Relaxed structures: Hf3Zr2Ti2N7

Films of Hf3Zr2Ti2N7 were cut with (001) or (100) faces. Each has the bulk's composition, and bare surfaces. Indices refer to the conventional cell of the ordered crystal (C2/m). The in-plane lattice was held at the bulk's, and all atoms relaxed.

Hf3Zr2Ti2N7 (C2/m), relaxed in r2SCAN:
{"group": "C2/m", "cell": {"a": 10.006, "b": 4.482, "c": 7.072, "beta": 98.19}, "sites": [["Hf", "2a", 0, 0, 0], ["Hf", "4i", 0.074, 0.5, 0.7208], ["N", "2b", 0, 0.5, 0], ["N", "4i", 0.0755, 0, 0.721], ["N", "4i", 0.14, 0.5, 0.4245], ["N", "4i", 0.2152, 0, 0.1352], ["Ti", "4i", 0.2168, 0.5, 0.1406], ["Zr", "4i", 0.1442, 0, 0.4276]]}

Hf3Zr2Ti2N7 (C2/m), relaxed in r2SCAN+SOC:
{"group": "C2/m", "cell": {"a": 10.003, "b": 4.481, "c": 7.07, "beta": 98.19}, "sites": [["Hf", "2a", 0, 0, 0], ["Hf", "4i", 0.074, 0.5, 0.7208], ["N", "2b", 0, 0.5, 0], ["N", "4i", 0.0755, 0, 0.7211], ["N", "4i", 0.1399, 0.5, 0.4246], ["N", "4i", 0.2152, 0, 0.1352], ["Ti", "4i", 0.2168, 0.5, 0.1405], ["Zr", "4i", 0.1442, 0, 0.4276]]}

The (001) surface of Hf3Zr2Ti2N7 (C2/m), 13.9 Å film, relaxed in r2SCAN:
28
Lattice="5.4819 0.0012 0 -1.8334 4.0902 0 0 0 25.8914" pbc="T T F"
N 2.783 1.247 6.499
Zr 1.838 3.28 6.594
Hf 4.496 2.015 7.542
N 3.585 4.063 7.462
Ti 1.676 0.751 8.307
N 0.902 2.86 8.457
N 3.664 1.642 9.431
Hf 2.712 3.672 9.493
Ti 0.083 2.493 10.342
N 0.927 0.415 10.382
Hf 2.723 1.221 11.385
N 1.784 3.255 11.429
N 4.542 2.036 12.425
Zr 3.644 4.089 12.448
Zr 0.903 2.861 13.443
N 1.838 0.824 13.467
Hf 3.657 1.639 14.507
N 2.763 3.695 14.462
Ti 0.815 0.365 15.55
N -0.028 2.443 15.509
Hf 1.834 3.278 16.399
N 2.717 1.218 16.461
N 3.645 4.09 17.434
Ti -0.778 2.107 17.584
Hf 1.884 0.844 18.349
N 0.962 2.887 18.429
Zr 2.709 3.67 19.297
N 3.597 1.612 19.392

The (001) surface of Hf3Zr2Ti2N7 (C2/m), 13.9 Å film, relaxed in PBEsol:
28
Lattice="5.4456 0 0 -1.8222 4.0651 0 0 0 25.8914" pbc="T T F"
N 2.746 1.231 6.538
Zr 1.835 3.263 6.651
N 3.58 4.046 7.478
Hf 4.456 1.997 7.591
Ti 1.665 0.746 8.386
N 0.883 2.837 8.491
N 3.626 1.625 9.456
Hf 2.694 3.648 9.515
N 0.914 0.41 10.4
Ti 0.063 2.469 10.385
Hf 2.699 1.21 11.402
N 1.759 3.23 11.445
N 4.52 2.026 12.416
Zr 3.621 4.064 12.435
N 1.817 0.815 13.475
Zr 0.894 2.842 13.456
N 2.756 3.676 14.446
Hf 3.639 1.631 14.489
Ti 0.828 0.371 15.507
N -0.022 2.431 15.492
N 2.711 1.215 16.435
Hf 1.821 3.257 16.376
N 0.008 0.004 17.4
Ti -0.774 2.094 17.505
Hf 1.881 0.843 18.3
N 0.935 2.86 18.413
Zr 2.68 3.642 19.241
N 3.591 1.61 19.354

The (001) surface of Hf3Zr2Ti2N7 (C2/m), 13.9 Å film, relaxed in r2SCAN+SOC:
28
Lattice="5.4806 0.0012 0 -1.833 4.0893 0 0 0 25.8914" pbc="T T F"
N 2.784 1.248 6.501
Zr 1.838 3.279 6.596
Hf 4.496 2.015 7.545
N 3.585 4.062 7.464
Ti 1.676 0.751 8.309
N 0.902 2.86 8.458
N 3.662 1.642 9.432
Hf 2.712 3.671 9.494
Ti 0.083 2.493 10.343
N 0.926 0.415 10.383
Hf 2.722 1.22 11.385
N 1.783 3.255 11.429
N 4.54 2.035 12.425
Zr 3.643 4.088 12.448
Zr 0.903 2.86 13.443
N 1.839 0.824 13.467
Hf 3.656 1.639 14.507
N 2.762 3.694 14.463
Ti 0.815 0.365 15.548
N -0.029 2.443 15.508
Hf 1.834 3.278 16.397
N 2.716 1.218 16.46
N 3.644 4.089 17.433
Ti -0.778 2.107 17.582
Hf 1.883 0.844 18.347
N 0.961 2.886 18.427
Zr 2.708 3.669 19.295
N 3.594 1.611 19.39

The (100) surface of Hf3Zr2Ti2N7 (C2/m), 9.8 Å film, relaxed in r2SCAN:
28
Lattice="4.4823 0 0 0 7.0718 0 0 0 22.1749" pbc="T T F"
N 2.241 5.542 6.551
Ti 0 5.441 6.758
N 0 3.502 7.146
Zr 2.241 3.544 7.254
N 2.241 1.416 7.927
Hf 0 1.481 7.972
Hf 2.241 6.417 8.498
N 0 6.382 8.601
N 2.241 4.266 9.339
Hf 0 4.289 9.361
N 0 2.066 9.961
Zr 2.241 2.095 10.121
Ti 0 6.998 10.689
N 2.241 6.994 10.699
N 0 5.018 11.476
Ti 2.241 5.014 11.486
Zr 0 2.845 12.054
N 2.241 2.874 12.214
N 0 0.674 12.836
Hf 2.241 0.651 12.814
N 2.241 5.63 13.574
Hf 0 5.595 13.677
N 0 3.524 14.248
Hf 2.241 3.459 14.203
Zr 0 1.396 14.921
N 2.241 1.438 15.029
Ti 2.241 6.571 15.417
N 0 6.47 15.624

The (100) surface of Hf3Zr2Ti2N7 (C2/m), 9.8 Å film, relaxed in PBEsol:
28
Lattice="4.4548 0 0 0 7.0248 0 0 0 22.1749" pbc="T T F"
N 2.227 5.514 6.568
Ti 0 5.415 6.784
N 0 3.49 7.169
Zr 2.227 3.523 7.292
N 2.227 1.409 7.932
Hf 0 1.468 7.99
Hf 2.227 6.372 8.529
N 0 6.335 8.616
N 2.227 4.239 9.362
Hf 0 4.254 9.376
N 0 2.046 9.979
Zr 2.227 2.082 10.119
N 2.227 6.945 10.705
Ti 0 6.957 10.694
N 0 4.987 11.469
Ti 2.227 4.975 11.481
Zr 0 2.825 12.056
N 2.227 2.862 12.196
N 0 0.669 12.813
Hf 2.227 0.653 12.799
Hf 0 5.56 13.646
N 2.227 5.597 13.559
Hf 2.227 3.439 14.184
N 0 3.498 14.243
Zr 0 1.384 14.883
N 2.227 1.417 15.006
Ti 2.227 6.517 15.391
N 0 6.418 15.607

The (100) surface of Hf3Zr2Ti2N7 (C2/m), 9.8 Å film, relaxed in r2SCAN+SOC:
28
Lattice="4.4813 0 0 0 7.0701 0 0 0 22.1749" pbc="T T F"
N 2.241 5.541 6.553
Ti 0 5.44 6.759
N 0 3.5 7.148
Zr 2.241 3.543 7.255
N 2.241 1.415 7.927
Hf 0 1.48 7.973
Hf 2.241 6.415 8.499
N 0 6.38 8.601
N 2.241 4.264 9.339
Hf 0 4.288 9.362
N 0 2.065 9.961
Zr 2.241 2.094 10.121
Ti 0 6.995 10.688
N 2.241 6.992 10.699
N 0 5.017 11.476
Ti 2.241 5.014 11.486
Zr 0 2.845 12.053
N 2.241 2.874 12.214
N 0 0.675 12.836
Hf 2.241 0.651 12.813
N 2.241 5.629 13.573
Hf 0 5.594 13.676
N 0 3.524 14.247
Hf 2.241 3.459 14.202
Zr 0 1.396 14.919
N 2.241 1.439 15.027
Ti 2.241 6.569 15.416
N 0 6.468 15.622
